Relaxed structures: SnMgO2

Biaxial strain was applied to a sheet of SnMgO2 in its plane. Positive strain is tensile. Only the atoms relaxed in the strained cells.

A sheet of SnMgO2, relaxed in r2SCAN (VASP):
8
Lattice="3.3042 -0.1901 0 -0.1958 3.3038 0 0 0 20.0663" pbc="T T F"
Sn 3.177 -0.063 6.638
O 1.735 1.377 7.217
O -0.082 3.19 9.004
Mg 1.387 1.724 9.088
Mg 3.137 -0.023 10.979
O 1.668 1.443 11.062
O -0.015 3.124 12.849
Sn 1.427 1.684 13.428

A sheet of SnMgO2, relaxed in LDA (SIESTA) (doubtful):
8
Lattice="3.1803 0.0029 0 -0.0026 3.1803 0 0 0 20.0663" pbc="T T F"
Sn 3.176 0.007 6.546
O 1.591 1.59 7.12
O 0 0 8.979
Mg 1.591 1.589 9.059
Mg 0 3.178 11.008
O 1.589 1.592 11.087
O -0.001 3.178 12.946
Sn 1.585 1.596 13.52

A sheet of SnMgO2, -2% biaxial strain in its plane, relaxed in r2SCAN (VASP) (doubtful):
8
Lattice="3.2388 -0.1864 0 -0.1919 3.2384 0 0 0 20.0663" pbc="T T F"
Sn 3.115 -0.063 6.557
O 1.682 1.368 7.176
O -0.091 3.138 8.991
Mg 1.388 1.661 9.074
Mg 3.103 -0.051 10.992
O 1.624 1.425 11.075
O -0.034 3.08 12.89
Sn 1.4 1.649 13.509

A sheet of SnMgO2, -2% biaxial strain in its plane, relaxed in PBE (VASP):
8
Lattice="3.3073 -0.1831 0 -0.1888 3.307 0 0 0 20.0663" pbc="T T F"
Sn 3.189 -0.065 6.575
O 1.72 1.402 7.153
O -0.078 3.197 8.992
Mg 1.406 1.715 9.066
Mg 3.154 -0.03 11
O 1.67 1.451 11.074
O -0.028 3.147 12.913
Sn 1.441 1.68 13.492

A sheet of SnMgO2, -2% biaxial strain in its plane, relaxed in LDA (SIESTA) (doubtful):
8
Lattice="3.1161 0.0039 0 -0.0014 3.1161 0 0 0 20.0663" pbc="T T F"
Sn 0 0 6.465
O 1.559 1.558 7.1
O 0 3.114 8.969
Mg 1.554 1.564 9.05
Mg 3.113 0.007 11.016
O 1.559 1.558 11.097
O 0 3.114 12.966
Sn 1.557 1.56 13.601

A sheet of SnMgO2, -1% biaxial strain in its plane, relaxed in r2SCAN (VASP) (doubtful):
8
Lattice="3.2718 -0.1883 0 -0.1939 3.2715 0 0 0 20.0663" pbc="T T F"
Sn 3.147 -0.064 6.601
O 1.709 1.372 7.198
O -0.087 3.165 8.998
Mg 1.387 1.693 9.081
Mg 3.12 -0.036 10.985
O 1.646 1.435 11.068
O -0.024 3.102 12.868
Sn 1.414 1.666 13.466

A sheet of SnMgO2, -1% biaxial strain in its plane, relaxed in PBE (VASP):
8
Lattice="3.3411 -0.185 0 -0.1907 3.3407 0 0 0 20.0663" pbc="T T F"
Sn 3.221 -0.065 6.618
O 1.748 1.406 7.175
O -0.073 3.223 9
Mg 1.406 1.747 9.074
Mg 3.171 -0.016 10.993
O 1.693 1.461 11.066
O -0.018 3.168 12.891
Sn 1.455 1.698 13.448

A sheet of SnMgO2, -1% biaxial strain in its plane, relaxed in LDA (SIESTA) (doubtful):
8
Lattice="3.1479 0.004 0 -0.0014 3.1479 0 0 0 20.0663" pbc="T T F"
Sn 0 0 6.506
O 1.574 1.576 7.111
O 0 0 8.974
Mg 1.573 1.576 9.054
Mg 0 0 11.012
O 1.573 1.576 11.092
O -0.001 3.147 12.955
Sn 1.573 1.576 13.56

A sheet of SnMgO2, +1% biaxial strain in its plane, relaxed in r2SCAN (VASP):
8
Lattice="3.3379 -0.1921 0 -0.1978 3.3376 0 0 0 20.0663" pbc="T T F"
Sn 3.208 -0.063 6.675
O 1.762 1.381 7.236
O -0.078 3.218 9.012
Mg 1.387 1.755 9.093
Mg 3.155 -0.01 10.973
O 1.69 1.453 11.055
O -0.006 3.146 12.83
Sn 1.44 1.702 13.391

A sheet of SnMgO2, +1% biaxial strain in its plane, relaxed in PBE (VASP):
8
Lattice="3.4086 -0.1887 0 -0.1946 3.4082 0 0 0 20.0663" pbc="T T F"
Sn 3.28 -0.061 6.688
O 1.799 1.418 7.209
O -0.062 3.276 9.015
Mg 1.411 1.806 9.085
Mg 3.212 0.007 10.981
O 1.739 1.478 11.051
O -0.002 3.216 12.857
Sn 1.479 1.738 13.378

A sheet of SnMgO2, +1% biaxial strain in its plane, relaxed in LDA (SIESTA) (doubtful):
8
Lattice="3.2115 0.0041 0 -0.0014 3.2115 0 0 0 20.0663" pbc="T T F"
Sn 0.001 3.209 6.579
O 1.605 1.608 7.126
O 0 3.21 8.983
Mg 1.601 1.611 9.061
Mg 3.208 0.008 11.005
O 1.606 1.606 11.083
O 0 0 12.941
Sn 1.607 1.606 13.487

A sheet of SnMgO2, +2% biaxial strain in its plane, relaxed in r2SCAN (VASP):
8
Lattice="3.3709 -0.194 0 -0.1998 3.3706 0 0 0 20.0663" pbc="T T F"
Sn 3.238 -0.061 6.71
O 1.789 1.385 7.256
O -0.073 3.244 9.019
Mg 1.389 1.785 9.1
Mg 3.174 0.002 10.967
O 1.712 1.462 11.047
O 0.004 3.167 12.81
Sn 1.452 1.721 13.356

A sheet of SnMgO2, +2% biaxial strain in its plane, relaxed in PBE (VASP):
8
Lattice="3.4423 -0.1906 0 -0.1965 3.442 0 0 0 20.0663" pbc="T T F"
Sn 3.308 -0.057 6.721
O 1.827 1.422 7.228
O -0.057 3.303 9.023
Mg 1.413 1.835 9.09
Mg 3.233 0.019 10.976
O 1.763 1.486 11.043
O 0.007 3.239 12.838
Sn 1.489 1.759 13.345

A sheet of SnMgO2, +2% biaxial strain in its plane, relaxed in LDA (SIESTA) (doubtful):
8
Lattice="3.2433 0.0041 0 -0.0015 3.2433 0 0 0 20.0663" pbc="T T F"
Sn 3.24 0.007 6.611
O 1.623 1.622 7.132
O 0 0 8.988
Mg 1.622 1.623 9.064
Mg 0 3.242 11.002
O 1.621 1.624 11.078
O 0.001 3.241 12.935
Sn 1.618 1.627 13.455
